Relaxed structures: Al2AsSb

Biaxial strain was applied to Al2AsSb in the (0001) plane. Positive strain is tensile. Indices refer to the conventional cell of the ordered crystal (R3m). On the cubic axes of the simpler crystal in which As and Sb aren't told apart, (0001) is of the type {111}. The atoms and the rest of the lattice relaxed, so that the only stress is the imposed one.

Al2AsSb (R3m), -1.6% biaxial strain in the (0001) plane, relaxed in PBE (VASP):
{"group": "R3m", "cell": {"a": 4.163, "c": 20.937}, "sites": [["Al", "3a", 0, 0, 0.5062], ["Al", "3a", 0, 0, 0.9953], ["As", "3a", 0, 0, 0.6249], ["Sb", "3a", 0, 0, 0.1236]]}

Al2AsSb (R3m), -0.8% biaxial strain in the (0001) plane, relaxed in PBE (VASP):
{"group": "R3m", "cell": {"a": 4.197, "c": 20.852}, "sites": [["Al", "3a", 0, 0, 0.5059], ["Al", "3a", 0, 0, 0.9951], ["As", "3a", 0, 0, 0.6251], ["Sb", "3a", 0, 0, 0.124]]}

Al2AsSb (R3m), +0.8% biaxial strain in the (0001) plane, relaxed in PBE (VASP):
{"group": "R3m", "cell": {"a": 4.264, "c": 20.686}, "sites": [["Al", "3a", 0, 0, 0.5052], ["Al", "3a", 0, 0, 0.9946], ["As", "3a", 0, 0, 0.6255], ["Sb", "3a", 0, 0, 0.1247]]}

Al2AsSb (R3m), +1.6% biaxial strain in the (0001) plane, relaxed in PBE (VASP):
{"group": "R3m", "cell": {"a": 4.298, "c": 20.606}, "sites": [["Al", "3a", 0, 0, 0.0056], ["Al", "3a", 0, 0, 0.4951], ["As", "3a", 0, 0, 0.3743], ["Sb", "3a", 0, 0, 0.875]]}

Al2AsSb (R3m), +1.6% biaxial strain in the (0001) plane, other dimensions held, relaxed in PBE (VASP):
{"group": "R3m", "cell": {"a": 4.298, "c": 20.768}, "sites": [["Al", "3a", 0, 0, 0.0054], ["Al", "3a", 0, 0, 0.495], ["As", "3a", 0, 0, 0.3746], ["Sb", "3a", 0, 0, 0.8751]]}
